Relaxed structures: Mg4Ge3Se5Te2

Biaxial strain was applied to Mg4Ge3Se5Te2 in the (0001) plane. Positive strain is tensile. Indices refer to the conventional cell of the ordered crystal (R3m). The atoms and the rest of the lattice relaxed, so that the only stress is the imposed one.

Mg4Ge3Se5Te2 (R3m), relaxed in HSE06 (VASP):
{"group": "R3m", "cell": {"a": 4.007, "c": 68.458}, "sites": [["Ge", "3a", 0, 0, 0.1462], ["Ge", "3a", 0, 0, 0.4272], ["Ge", "3a", 0, 0, 0.572], ["Mg", "3a", 0, 0, 0.2847], ["Mg", "3a", 0, 0, 0.7145], ["Mg", "3a", 0, 0, 0.8591], ["Mg", "3a", 0, 0, 0.9964], ["Se", "3a", 0, 0, 0.07], ["Se", "3a", 0, 0, 0.2147], ["Se", "3a", 0, 0, 0.5035], ["Se", "3a", 0, 0, 0.6406], ["Se", "3a", 0, 0, 0.9292], ["Te", "3a", 0, 0, 0.3555], ["Te", "3a", 0, 0, 0.7867]]}

Mg4Ge3Se5Te2 (R3m), relaxed in SCAN (VASP):
{"group": "R3m", "cell": {"a": 4.009, "c": 68.577}, "sites": [["Ge", "3a", 0, 0, 0.428], ["Ge", "3a", 0, 0, 0.5727], ["Ge", "3a", 0, 0, 0.854], ["Mg", "3a", 0, 0, 0.0036], ["Mg", "3a", 0, 0, 0.141], ["Mg", "3a", 0, 0, 0.2855], ["Mg", "3a", 0, 0, 0.7152], ["Se", "3a", 0, 0, 0.0707], ["Se", "3a", 0, 0, 0.3593], ["Se", "3a", 0, 0, 0.4964], ["Se", "3a", 0, 0, 0.7855], ["Se", "3a", 0, 0, 0.9302], ["Te", "3a", 0, 0, 0.2133], ["Te", "3a", 0, 0, 0.6445]]}

Mg4Ge3Se5Te2 (R3m), -1% biaxial strain in the (0001) plane, relaxed in HSE06 (VASP):
{"group": "R3m", "cell": {"a": 3.967, "c": 68.959}, "sites": [["Ge", "3a", 0, 0, 0.1462], ["Ge", "3a", 0, 0, 0.4271], ["Ge", "3a", 0, 0, 0.572], ["Mg", "3a", 0, 0, 0.2848], ["Mg", "3a", 0, 0, 0.7144], ["Mg", "3a", 0, 0, 0.8591], ["Mg", "3a", 0, 0, 0.9964], ["Se", "3a", 0, 0, 0.0699], ["Se", "3a", 0, 0, 0.2147], ["Se", "3a", 0, 0, 0.5034], ["Se", "3a", 0, 0, 0.6406], ["Se", "3a", 0, 0, 0.9293], ["Te", "3a", 0, 0, 0.3554], ["Te", "3a", 0, 0, 0.7867]]}

Mg4Ge3Se5Te2 (R3m), -1% biaxial strain in the (0001) plane, relaxed in PBEsol (VASP):
{"group": "R3m", "cell": {"a": 3.952, "c": 68.609}, "sites": [["Ge", "3a", 0, 0, 0.4281], ["Ge", "3a", 0, 0, 0.5727], ["Ge", "3a", 0, 0, 0.8538], ["Mg", "3a", 0, 0, 0.0037], ["Mg", "3a", 0, 0, 0.141], ["Mg", "3a", 0, 0, 0.2854], ["Mg", "3a", 0, 0, 0.7154], ["Se", "3a", 0, 0, 0.0711], ["Se", "3a", 0, 0, 0.3595], ["Se", "3a", 0, 0, 0.4967], ["Se", "3a", 0, 0, 0.7853], ["Se", "3a", 0, 0, 0.9298], ["Te", "3a", 0, 0, 0.2132], ["Te", "3a", 0, 0, 0.6445]]}

Mg4Ge3Se5Te2 (R3m), -1% biaxial strain in the (0001) plane, relaxed in r2SCAN (VASP):
{"group": "R3m", "cell": {"a": 3.976, "c": 69.155}, "sites": [["Ge", "3a", 0, 0, 0.1461], ["Ge", "3a", 0, 0, 0.4271], ["Ge", "3a", 0, 0, 0.5721], ["Mg", "3a", 0, 0, 0.2848], ["Mg", "3a", 0, 0, 0.7144], ["Mg", "3a", 0, 0, 0.8591], ["Mg", "3a", 0, 0, 0.9964], ["Se", "3a", 0, 0, 0.0697], ["Se", "3a", 0, 0, 0.2146], ["Se", "3a", 0, 0, 0.5036], ["Se", "3a", 0, 0, 0.6406], ["Se", "3a", 0, 0, 0.9293], ["Te", "3a", 0, 0, 0.3554], ["Te", "3a", 0, 0, 0.7867]]}

Mg4Ge3Se5Te2 (R3m), -2% biaxial strain in the (0001) plane, relaxed in HSE06 (VASP):
{"group": "R3m", "cell": {"a": 3.927, "c": 69.459}, "sites": [["Ge", "3a", 0, 0, 0.1461], ["Ge", "3a", 0, 0, 0.4271], ["Ge", "3a", 0, 0, 0.572], ["Mg", "3a", 0, 0, 0.2849], ["Mg", "3a", 0, 0, 0.7144], ["Mg", "3a", 0, 0, 0.8591], ["Mg", "3a", 0, 0, 0.9964], ["Se", "3a", 0, 0, 0.0699], ["Se", "3a", 0, 0, 0.2147], ["Se", "3a", 0, 0, 0.5034], ["Se", "3a", 0, 0, 0.6407], ["Se", "3a", 0, 0, 0.9293], ["Te", "3a", 0, 0, 0.3554], ["Te", "3a", 0, 0, 0.7867]]}

Mg4Ge3Se5Te2 (R3m), -2% biaxial strain in the (0001) plane, relaxed in PBEsol (VASP):
{"group": "R3m", "cell": {"a": 3.912, "c": 69.161}, "sites": [["Ge", "3a", 0, 0, 0.428], ["Ge", "3a", 0, 0, 0.5728], ["Ge", "3a", 0, 0, 0.8539], ["Mg", "3a", 0, 0, 0.0036], ["Mg", "3a", 0, 0, 0.141], ["Mg", "3a", 0, 0, 0.2854], ["Mg", "3a", 0, 0, 0.7153], ["Se", "3a", 0, 0, 0.071], ["Se", "3a", 0, 0, 0.3594], ["Se", "3a", 0, 0, 0.4967], ["Se", "3a", 0, 0, 0.7852], ["Se", "3a", 0, 0, 0.9299], ["Te", "3a", 0, 0, 0.2133], ["Te", "3a", 0, 0, 0.6445]]}

Mg4Ge3Se5Te2 (R3m), -2% biaxial strain in the (0001) plane, relaxed in r2SCAN (VASP):
{"group": "R3m", "cell": {"a": 3.936, "c": 69.644}, "sites": [["Ge", "3a", 0, 0, 0.4279], ["Ge", "3a", 0, 0, 0.5729], ["Ge", "3a", 0, 0, 0.8539], ["Mg", "3a", 0, 0, 0.0036], ["Mg", "3a", 0, 0, 0.1409], ["Mg", "3a", 0, 0, 0.2857], ["Mg", "3a", 0, 0, 0.7151], ["Se", "3a", 0, 0, 0.0706], ["Se", "3a", 0, 0, 0.3593], ["Se", "3a", 0, 0, 0.4964], ["Se", "3a", 0, 0, 0.7854], ["Se", "3a", 0, 0, 0.9303], ["Te", "3a", 0, 0, 0.2134], ["Te", "3a", 0, 0, 0.6446]]}

Mg4Ge3Se5Te2 (R3m), -3% biaxial strain in the (0001) plane, relaxed in HSE06 (VASP):
{"group": "R3m", "cell": {"a": 3.887, "c": 69.967}, "sites": [["Ge", "3a", 0, 0, 0.1461], ["Ge", "3a", 0, 0, 0.4271], ["Ge", "3a", 0, 0, 0.5721], ["Mg", "3a", 0, 0, 0.2849], ["Mg", "3a", 0, 0, 0.7143], ["Mg", "3a", 0, 0, 0.8591], ["Mg", "3a", 0, 0, 0.9964], ["Se", "3a", 0, 0, 0.0699], ["Se", "3a", 0, 0, 0.2147], ["Se", "3a", 0, 0, 0.5034], ["Se", "3a", 0, 0, 0.6407], ["Se", "3a", 0, 0, 0.9294], ["Te", "3a", 0, 0, 0.3554], ["Te", "3a", 0, 0, 0.7866]]}

Mg4Ge3Se5Te2 (R3m), -3% biaxial strain in the (0001) plane, relaxed in PBEsol (VASP):
{"group": "R3m", "cell": {"a": 3.872, "c": 69.724}, "sites": [["Ge", "3a", 0, 0, 0.1462], ["Ge", "3a", 0, 0, 0.4272], ["Ge", "3a", 0, 0, 0.572], ["Mg", "3a", 0, 0, 0.2848], ["Mg", "3a", 0, 0, 0.7145], ["Mg", "3a", 0, 0, 0.8591], ["Mg", "3a", 0, 0, 0.9963], ["Se", "3a", 0, 0, 0.0701], ["Se", "3a", 0, 0, 0.2148], ["Se", "3a", 0, 0, 0.5033], ["Se", "3a", 0, 0, 0.6406], ["Se", "3a", 0, 0, 0.9291], ["Te", "3a", 0, 0, 0.3555], ["Te", "3a", 0, 0, 0.7867]]}

Mg4Ge3Se5Te2 (R3m), -3% biaxial strain in the (0001) plane, relaxed in r2SCAN (VASP):
{"group": "R3m", "cell": {"a": 3.895, "c": 70.142}, "sites": [["Ge", "3a", 0, 0, 0.1461], ["Ge", "3a", 0, 0, 0.4271], ["Ge", "3a", 0, 0, 0.5721], ["Mg", "3a", 0, 0, 0.285], ["Mg", "3a", 0, 0, 0.7143], ["Mg", "3a", 0, 0, 0.8591], ["Mg", "3a", 0, 0, 0.9964], ["Se", "3a", 0, 0, 0.0697], ["Se", "3a", 0, 0, 0.2146], ["Se", "3a", 0, 0, 0.5036], ["Se", "3a", 0, 0, 0.6407], ["Se", "3a", 0, 0, 0.9294], ["Te", "3a", 0, 0, 0.3554], ["Te", "3a", 0, 0, 0.7866]]}

Mg4Ge3Se5Te2 (R3m), -3% biaxial strain in the (0001) plane, relaxed in SCAN (VASP):
{"group": "R3m", "cell": {"a": 3.889, "c": 70.064}, "sites": [["Ge", "3a", 0, 0, 0.4279], ["Ge", "3a", 0, 0, 0.5729], ["Ge", "3a", 0, 0, 0.854], ["Mg", "3a", 0, 0, 0.0036], ["Mg", "3a", 0, 0, 0.141], ["Mg", "3a", 0, 0, 0.2857], ["Mg", "3a", 0, 0, 0.715], ["Se", "3a", 0, 0, 0.0705], ["Se", "3a", 0, 0, 0.3592], ["Se", "3a", 0, 0, 0.4965], ["Se", "3a", 0, 0, 0.7854], ["Se", "3a", 0, 0, 0.9303], ["Te", "3a", 0, 0, 0.2134], ["Te", "3a", 0, 0, 0.6446]]}

Mg4Ge3Se5Te2 (R3m), -3% biaxial strain in the (0001) plane, other dimensions held, relaxed in HSE06 (VASP):
{"group": "R3m", "cell": {"a": 3.887, "c": 68.457}, "sites": [["Ge", "3a", 0, 0, 0.1462], ["Ge", "3a", 0, 0, 0.4271], ["Ge", "3a", 0, 0, 0.5721], ["Mg", "3a", 0, 0, 0.2849], ["Mg", "3a", 0, 0, 0.7144], ["Mg", "3a", 0, 0, 0.8591], ["Mg", "3a", 0, 0, 0.9963], ["Se", "3a", 0, 0, 0.0699], ["Se", "3a", 0, 0, 0.2147], ["Se", "3a", 0, 0, 0.5035], ["Se", "3a", 0, 0, 0.6406], ["Se", "3a", 0, 0, 0.9293], ["Te", "3a", 0, 0, 0.3554], ["Te", "3a", 0, 0, 0.7867]]}

Mg4Ge3Se5Te2 (R3m), -3% biaxial strain in the (0001) plane, other dimensions held, relaxed in PBEsol (VASP):
{"group": "R3m", "cell": {"a": 3.872, "c": 68.056}, "sites": [["Ge", "3a", 0, 0, 0.1462], ["Ge", "3a", 0, 0, 0.4272], ["Ge", "3a", 0, 0, 0.572], ["Mg", "3a", 0, 0, 0.2847], ["Mg", "3a", 0, 0, 0.7145], ["Mg", "3a", 0, 0, 0.8591], ["Mg", "3a", 0, 0, 0.9963], ["Se", "3a", 0, 0, 0.0701], ["Se", "3a", 0, 0, 0.2148], ["Se", "3a", 0, 0, 0.5034], ["Se", "3a", 0, 0, 0.6405], ["Se", "3a", 0, 0, 0.929], ["Te", "3a", 0, 0, 0.3555], ["Te", "3a", 0, 0, 0.7867]]}

Mg4Ge3Se5Te2 (R3m), -3% biaxial strain in the (0001) plane, other dimensions held, relaxed in r2SCAN (VASP):
{"group": "R3m", "cell": {"a": 3.895, "c": 68.662}, "sites": [["Ge", "3a", 0, 0, 0.1461], ["Ge", "3a", 0, 0, 0.4271], ["Ge", "3a", 0, 0, 0.5721], ["Mg", "3a", 0, 0, 0.2849], ["Mg", "3a", 0, 0, 0.7143], ["Mg", "3a", 0, 0, 0.8591], ["Mg", "3a", 0, 0, 0.9963], ["Se", "3a", 0, 0, 0.0697], ["Se", "3a", 0, 0, 0.2147], ["Se", "3a", 0, 0, 0.5036], ["Se", "3a", 0, 0, 0.6406], ["Se", "3a", 0, 0, 0.9294], ["Te", "3a", 0, 0, 0.3554], ["Te", "3a", 0, 0, 0.7867]]}
